Relaxed structures: C

Biaxial strain was applied to pure C in the (0001) plane. Positive strain is tensile. The atoms and the rest of the lattice relaxed, so that the only stress is the imposed one.

C (P63/mmc), relaxed in PBE+D2 (ABINIT):
{"group": "P6_3/mmc", "cell": {"a": 2.462, "c": 6.453}, "sites": [["C", "2b", 0, 0, 0.25], ["C", "2c", "1/3", "2/3", 0.25]]}

C (P63/mmc), -1.2% biaxial strain in the (0001) plane, relaxed in rev-vdW-DF2 (Quantum ESPRESSO):
{"group": "P6_3/mmc", "cell": {"a": 2.435, "c": 6.587}, "sites": [["C", "2b", 0, 0, 0.25], ["C", "2c", "1/3", "2/3", 0.25]]}

C (P63/mmc), -1.2% biaxial strain in the (0001) plane, relaxed in PBE+D2 (ABINIT):
{"group": "P6_3/mmc", "cell": {"a": 2.433, "c": 6.419}, "sites": [["C", "2b", 0, 0, 0.25], ["C", "2c", "1/3", "2/3", 0.25]]}

C (P63/mmc), -1.2% biaxial strain in the (0001) plane, relaxed in r2SCAN+rVV10 (VASP):
{"group": "P6_3/mmc", "cell": {"a": 2.428, "c": 6.652}, "sites": [["C", "2b", 0, 0, 0.25], ["C", "2c", "1/3", "2/3", 0.25]]}

C (P63/mmc), -1.2% biaxial strain in the (0001) plane, relaxed in LDA (CP2K):
{"group": "P6_3/mmc", "cell": {"a": 2.416, "c": 6.578}, "sites": [["C", "2b", 0, 0, 0.25], ["C", "2c", "1/3", "2/3", 0.25]]}

C (P63/mmc), +1.2% biaxial strain in the (0001) plane, relaxed in rev-vdW-DF2 (Quantum ESPRESSO):
{"group": "P6_3/mmc", "cell": {"a": 2.495, "c": 6.616}, "sites": [["C", "2b", 0, 0, 0.25], ["C", "2c", "1/3", "2/3", 0.25]]}

C (P63/mmc), +1.2% biaxial strain in the (0001) plane, relaxed in PBE+D2 (ABINIT):
{"group": "P6_3/mmc", "cell": {"a": 2.492, "c": 6.505}, "sites": [["C", "2b", 0, 0, 0.25], ["C", "2c", "1/3", "2/3", 0.25]]}

C (P63/mmc), +1.2% biaxial strain in the (0001) plane, relaxed in r2SCAN+rVV10 (VASP):
{"group": "P6_3/mmc", "cell": {"a": 2.487, "c": 6.689}, "sites": [["C", "2b", 0, 0, 0.25], ["C", "2c", "1/3", "2/3", 0.25]]}

C (P63/mmc), +1.2% biaxial strain in the (0001) plane, relaxed in LDA (CP2K):
{"group": "P6_3/mmc", "cell": {"a": 2.474, "c": 6.617}, "sites": [["C", "2b", 0, 0, 0.25], ["C", "2c", "1/3", "2/3", 0.25]]}

C (P63/mmc), +2.4% biaxial strain in the (0001) plane, relaxed in rev-vdW-DF2 (Quantum ESPRESSO):
{"group": "P6_3/mmc", "cell": {"a": 2.524, "c": 6.63}, "sites": [["C", "2b", 0, 0, 0.25], ["C", "2c", "1/3", "2/3", 0.25]]}

C (P63/mmc), +2.4% biaxial strain in the (0001) plane, relaxed in PBE+D2 (ABINIT):
{"group": "P6_3/mmc", "cell": {"a": 2.522, "c": 6.528}, "sites": [["C", "2b", 0, 0, 0.25], ["C", "2c", "1/3", "2/3", 0.25]]}

C (P63/mmc), +2.4% biaxial strain in the (0001) plane, relaxed in r2SCAN+rVV10 (VASP):
{"group": "P6_3/mmc", "cell": {"a": 2.516, "c": 6.709}, "sites": [["C", "2b", 0, 0, 0.25], ["C", "2c", "1/3", "2/3", 0.25]]}

C (P63/mmc), +2.4% biaxial strain in the (0001) plane, relaxed in LDA (CP2K):
{"group": "P6_3/mmc", "cell": {"a": 2.504, "c": 6.634}, "sites": [["C", "2b", 0, 0, 0.25], ["C", "2c", "1/3", "2/3", 0.25]]}

C (P63/mmc), +2.4% biaxial strain in the (0001) plane, other dimensions held, relaxed in rev-vdW-DF2 (Quantum ESPRESSO):
{"group": "P6_3/mmc", "cell": {"a": 2.524, "c": 6.603}, "sites": [["C", "2b", 0, 0, 0.25], ["C", "2c", "1/3", "2/3", 0.25]]}

C (P63/mmc), +2.4% biaxial strain in the (0001) plane, other dimensions held, relaxed in PBE+D2 (ABINIT):
{"group": "P6_3/mmc", "cell": {"a": 2.522, "c": 6.453}, "sites": [["C", "2b", 0, 0, 0.25], ["C", "2c", "1/3", "2/3", 0.25]]}

C (P63/mmc), +2.4% biaxial strain in the (0001) plane, other dimensions held, relaxed in r2SCAN+rVV10 (VASP):
{"group": "P6_3/mmc", "cell": {"a": 2.516, "c": 6.67}, "sites": [["C", "2b", 0, 0, 0.25], ["C", "2c", "1/3", "2/3", 0.25]]}

C (P63/mmc), +2.4% biaxial strain in the (0001) plane, other dimensions held, relaxed in LDA (CP2K):
{"group": "P6_3/mmc", "cell": {"a": 2.504, "c": 6.599}, "sites": [["C", "2b", 0, 0, 0.25], ["C", "2c", "1/3", "2/3", 0.25]]}
